Relaxed structures from a DFT study of interstitial B in As2Te3 (C2/m)

They can include metastable forms and reference structures, such as a clean host or a free molecule. Learned potentials proposed many of the starting structures, and made any amorphous part.

A periodic cell (20 As, 1 B and 30 Te atoms, charge +2, net moment 1 μB), relaxed in DD-RSH-CAM:
51
Lattice="-0.8559 0 9.9521 7.3066 -10.0542 0.0239 7.3066 10.0542 0.0239" pbc="T T T"
Te 5.412 -5.99 0.341
Te 5.418 -2.048 0.337
Te 12.727 0.046 0.398
Te 5.419 1.962 0.364
Te 5.265 6.035 0.493
As 9.08 -4.023 1.067
As 2.888 -2.075 1.397
As 2.929 1.856 1.436
As 10.191 4.079 1.423
As 10.234 0.146 1.466
B 10.905 -4.021 2.039
Te 7.472 4.029 2.629
Te 7.473 8.034 2.634
Te 7.55 -8.015 2.833
Te 7.544 -0.03 2.838
Te 11.105 -2.131 3.315
Te 3.792 4.142 3.288
Te 3.59 -4.026 3.403
Te 7.388 -4.027 3.376
Te 3.639 -0.003 3.388
Te 10.941 2.009 3.411
As 1.136 -0.059 4.191
As 8.438 2.068 4.213
As 8.386 6.031 4.157
As 8.709 -6.156 4.431
As 8.712 -1.896 4.421
As 5.413 -6.031 5.815
As 5.408 -2.015 5.822
As 12.716 -0.039 5.83
As 5.408 2.049 5.808
As 5.388 6.032 5.837
Te 2.895 2.031 6.53
Te 10.21 -4.022 6.634
Te 2.908 -1.999 6.552
Te 10.204 -0.02 6.555
Te 10.222 4.008 6.576
Te 6.36 -8.066 7.307
Te 6.362 -4.025 7.329
Te 6.366 0.02 7.304
Te 6.35 4.021 7.35
Te 6.345 8.042 7.349
As 3.622 -4.021 8.504
As 10.901 -1.978 8.605
As 3.651 -0.074 8.606
As 10.958 2.08 8.638
As 3.601 3.986 8.578
Te 8.296 -6.169 9.46
Te 8.288 -1.876 9.461
Te 1.111 -0.023 9.609
Te 8.419 2.03 9.64
Te 8.412 6.026 9.607

A periodic cell (20 As, 1 B and 30 Te atoms, charge +1), relaxed in DD-RSH-CAM:
51
Lattice="-0.8559 0 9.9521 7.3066 -10.0542 0.0239 7.3066 10.0542 0.0239" pbc="T T T"
Te 5.447 -2.035 0.298
Te 12.612 -0.002 0.341
Te 5.448 2.031 0.295
Te 5.395 -6.102 0.365
Te 5.393 6.097 0.363
As 2.934 -2.07 1.44
As 2.935 2.064 1.442
As 10.108 -3.962 1.475
As 10.066 -0.005 1.476
As 10.11 3.956 1.474
Te 7.586 -4.088 2.83
Te 7.526 -0.003 2.83
Te 7.587 4.083 2.828
Te 7.772 -8.243 2.933
Te 7.774 8.237 2.936
Te 3.827 -4.061 3.347
Te 3.827 4.058 3.347
Te 11 -1.98 3.378
Te 3.791 -0.002 3.351
Te 10.996 1.975 3.377
B 1.601 -0.002 3.796
As 8.713 -6.113 4.348
As 8.558 -2.043 4.289
As 8.554 2.037 4.287
As 8.714 6.105 4.35
As 5.023 -1.945 5.535
As 5.023 1.943 5.534
As 5.081 -6.03 5.717
As 5.079 6.028 5.719
As 1.16 -0.003 5.798
As 12.543 -0.002 5.862
Te 9.927 -4.032 6.635
Te 2.564 -2.078 6.605
Te 10.033 -0.002 6.632
Te 2.566 2.072 6.606
Te 9.931 4.03 6.637
Te 6.112 -3.968 7.048
Te 6.152 -0.001 6.992
Te 6.116 3.964 7.045
Te 6.107 -7.972 7.313
Te 6.107 7.97 7.314
As 10.773 -1.965 8.607
As 10.773 1.958 8.607
As 3.593 -4.176 8.707
As 3.66 -0.003 8.712
As 3.596 4.169 8.702
Te 8.373 -6.02 9.736
Te 8.25 -2.02 9.687
Te 1.133 -0.003 9.713
Te 8.251 2.015 9.689
Te 8.37 6.015 9.734

A periodic cell (20 As, 1 B and 30 Te atoms, charge -2, net moment 1 μB), relaxed in DD-RSH-CAM:
51
Lattice="-0.8559 0 9.9521 7.3066 -10.0542 0.0239 7.3066 10.0542 0.0239" pbc="T T T"
B 2.747 0.034 0.058
Te 5.398 -6.056 0.379
Te 5.55 -2.037 0.399
Te 5.629 2.099 0.373
Te 5.393 6.119 0.373
Te 12.248 0.017 0.488
As 2.994 -1.697 1.224
As 9.715 -0.047 1.166
As 3.105 1.721 1.315
As 10.266 -4.136 1.556
As 10.281 4.127 1.566
Te 7.642 -8.018 2.643
Te 7.588 8.14 2.613
Te 7.5 -4.118 2.838
Te 7.477 4.153 2.753
Te 7.214 0.042 3.044
Te 10.869 -1.945 3.383
Te 10.895 2.063 3.42
Te 3.727 -3.968 3.469
Te 3.788 4.075 3.461
Te 3.714 0.038 3.624
As 1.151 0.041 4.167
As 8.519 6.145 4.209
As 8.617 -6.061 4.316
As 8.437 -2.052 4.302
As 8.415 2.11 4.28
As 4.848 -5.952 5.408
As 4.986 6.063 5.553
As 12.566 -0.022 5.732
As 5.367 -1.927 5.892
As 5.354 1.999 5.876
Te 10.059 0.051 6.538
Te 9.9 -4.051 6.641
Te 2.869 -1.932 6.747
Te 2.864 1.998 6.738
Te 9.848 4.138 6.683
Te 6.194 -7.906 6.951
Te 6.197 -4.145 7.1
Te 6.196 4.197 7.146
Te 6.224 8.055 7.237
Te 6.46 0.053 7.354
As 10.826 -2.049 8.549
As 10.841 2.062 8.534
As 3.615 -3.973 8.578
As 3.607 3.957 8.616
As 3.556 -0.023 8.732
Te -0.143 0.257 9.277
Te 8.265 -2.134 9.522
Te 8.323 2.158 9.575
Te 8.427 -6.221 9.736
Te 8.411 6.26 9.683

A periodic cell (20 As, 1 B and 30 Te atoms, net moment 1 μB), relaxed in DD-RSH-CAM:
51
Lattice="-0.8559 0 9.9521 7.3066 -10.0542 0.0239 7.3066 10.0542 0.0239" pbc="T T T"
B 2.722 0.011 0.148
Te 12.535 0.029 0.348
Te 5.394 6.112 0.326
Te 5.403 -6.029 0.371
Te 5.555 2.121 0.432
Te 5.554 -2.044 0.454
As 9.903 0.016 1.243
As 2.992 -1.733 1.299
As 3.008 1.749 1.32
As 10.246 -4.079 1.485
As 10.233 4.124 1.499
Te 7.652 -8.057 2.73
Te 7.628 8.128 2.718
Te 7.517 4.161 2.804
Te 7.557 -4.083 2.892
Te 7.489 0.021 2.883
Te 11.008 -1.986 3.392
Te 10.95 2.084 3.42
Te 3.828 4.04 3.441
Te 3.781 -3.96 3.472
Te 3.789 0.036 3.561
As 8.652 -6.078 4.313
As 1.252 0.032 4.252
As 8.497 2.096 4.281
As 8.588 6.133 4.277
As 8.599 -2.065 4.361
As 4.786 -5.893 5.406
As 4.779 5.969 5.4
As 12.437 0.052 5.695
As 5.225 -1.918 5.841
As 5.186 1.98 5.834
Te 9.77 -4.067 6.647
Te 9.977 0.063 6.603
Te 9.81 4.165 6.718
Te 2.78 -1.896 6.819
Te 2.742 1.955 6.823
Te 6.058 -7.864 7.03
Te 6.047 7.965 7.032
Te 6.123 -4.087 7.089
Te 6.096 4.156 7.067
Te 6.271 0.046 7.36
As 10.874 -1.998 8.509
As 3.606 -3.969 8.58
As 10.901 2.097 8.55
As 3.609 3.969 8.612
As 3.628 -0.008 8.834
Te 0.099 0.044 8.905
Te 8.289 -2.047 9.634
Te 8.312 2.138 9.649
Te 8.401 -6.175 9.74
Te 8.397 6.244 9.714

A periodic cell (20 As, 1 B and 30 Te atoms, charge -1), relaxed in DD-RSH-CAM:
51
Lattice="-0.8559 0 9.9521 7.3066 -10.0542 0.0239 7.3066 10.0542 0.0239" pbc="T T T"
B 2.671 -0.024 0.193
Te 5.442 -6.018 0.341
Te 12.606 0.047 0.282
Te 5.393 6.133 0.376
Te 5.563 -2.031 0.485
Te 5.587 2.066 0.525
As 9.682 0.106 1.165
As 2.977 -1.762 1.331
As 2.997 1.7 1.383
As 10.268 4.264 1.448
As 10.256 -4.231 1.507
Te 7.603 -8.1 2.65
Te 7.58 8.111 2.697
Te 7.569 0.13 2.847
Te 7.539 4.234 2.773
Te 7.545 -4.199 2.971
Te 3.771 -3.908 3.426
Te 11.007 2.132 3.448
Te 3.805 3.986 3.369
Te 11.001 -2.032 3.484
Te 3.702 0.072 3.622
As 1.163 0.02 4.233
As 8.515 2.188 4.239
As 8.641 -6.208 4.294
As 8.595 6.16 4.278
As 8.688 -2.398 4.624
As 4.725 -6.003 5.273
As 4.769 6.082 5.317
As 12.351 0.016 5.612
As 5.358 -1.866 5.925
As 5.259 1.995 5.943
Te 9.692 -4.087 6.512
Te 9.926 0.067 6.612
Te 9.809 4.187 6.679
Te 2.863 -1.876 6.796
Te 6.01 -7.859 6.894
Te 2.785 1.985 6.872
Te 6 7.947 6.974
Te 6.2 -4.064 7.107
Te 6.097 4.199 7.129
Te 6.338 0.084 7.492
As 10.895 2.093 8.479
As 3.718 -3.948 8.551
As 10.869 -1.904 8.564
As 3.706 3.846 8.745
As 3.567 -0.05 8.849
Te 0.072 0.082 8.893
Te 8.21 -1.986 9.627
Te 8.281 2.241 9.564
Te 8.421 -6.201 9.734
Te 8.447 6.284 9.68

A periodic cell (20 As, 1 B and 30 Te atoms, charge -3), relaxed in DD-RSH-CAM:
51
Lattice="-0.8559 0 9.9521 7.3066 -10.0542 0.0239 7.3066 10.0542 0.0239" pbc="T T T"
B 2.702 0.031 0.092
Te 5.409 6.142 0.347
Te 5.399 -6.073 0.357
Te 5.621 -2.017 0.401
Te 5.627 2.083 0.4
Te 12.038 0.032 0.47
As 9.488 0.036 0.958
As 3.047 -1.673 1.294
As 3.055 1.735 1.297
As 10.32 -4.11 1.594
As 10.307 4.17 1.596
Te 7.633 -8.043 2.498
Te 7.628 8.115 2.491
Te 7.534 -4.099 2.838
Te 7.517 4.164 2.826
Te 7.184 0.026 3.279
Te 10.957 -1.967 3.381
Te 10.934 2.03 3.371
Te 3.757 -3.985 3.464
Te 3.774 4.047 3.464
Te 3.643 0.03 3.679
As 1.062 0.034 4.08
As 8.586 -6.082 4.269
As 8.567 6.15 4.257
As 8.531 -2.072 4.366
As 8.507 2.128 4.355
As 4.942 6.09 5.447
As 4.949 -6.011 5.451
As 12.581 0.036 5.746
As 5.384 -1.924 5.923
As 5.385 1.988 5.922
Te 10.039 0.038 6.489
Te 9.879 -4.085 6.608
Te 9.885 4.151 6.612
Te 2.878 -1.935 6.764
Te 2.878 2 6.767
Te 6.206 -7.959 7.138
Te 6.248 -4.155 7.095
Te 6.242 4.219 7.093
Te 6.208 8.037 7.142
Te 6.454 0.031 7.421
As 10.799 -2.056 8.486
As 10.795 2.134 8.481
As 3.667 -3.887 8.649
As 3.671 3.951 8.646
As 3.478 0.032 8.734
Te 8.251 -2.177 9.436
Te 8.247 2.245 9.432
Te -0.284 0.041 9.478
Te 8.467 -6.227 9.718
Te 8.462 6.291 9.713

A periodic cell (20 As and 30 Te atoms), relaxed in DD-RSH-CAM:
50
Lattice="-0.8559 0 9.9521 7.3066 -10.0542 0.0239 7.3066 10.0542 0.0239" pbc="T T T"
Te 5.341 -6.031 0.306
Te 5.348 -2.013 0.267
Te 5.348 2.015 0.268
Te 5.342 6.033 0.307
Te 12.636 0.001 0.36
As 10.131 -4.002 1.428
As 2.833 -2.017 1.374
As 10.105 -0.001 1.424
As 2.831 2.016 1.374
As 10.131 4.001 1.427
Te 7.555 -4.052 2.833
Te 7.504 -0.001 2.788
Te 7.555 4.052 2.833
Te 7.581 -8.04 2.86
Te 7.582 8.038 2.859
Te 3.78 -4.037 3.33
Te 3.768 0 3.335
Te 3.78 4.036 3.331
Te 10.994 -1.996 3.368
Te 10.994 1.996 3.368
As 8.666 -6.056 4.336
As 8.543 -2.016 4.273
As 1.339 -0.002 4.292
As 8.543 2.014 4.272
As 8.667 6.054 4.336
As 5.011 -2.014 5.617
As 5.011 2.017 5.617
As 5.097 -6.041 5.681
As 5.096 6.042 5.681
As 12.476 0 5.756
Te 9.951 -3.993 6.604
Te 2.573 -2.028 6.566
Te 10.01 0 6.61
Te 2.573 2.029 6.566
Te 9.952 3.994 6.603
Te 6.11 -4.007 7.11
Te 6.084 0.001 7.069
Te 6.11 4.009 7.11
Te 6.16 -8.025 7.2
Te 6.16 8.025 7.199
As 3.508 -4.059 8.534
As 3.509 4.059 8.535
As 10.835 -1.992 8.598
As 3.554 0 8.565
As 10.834 1.99 8.598
Te 8.314 -2.012 9.648
Te 8.313 2.01 9.648
Te 8.308 -6.02 9.668
Te 1.022 -0.001 9.655
Te 8.308 6.019 9.667
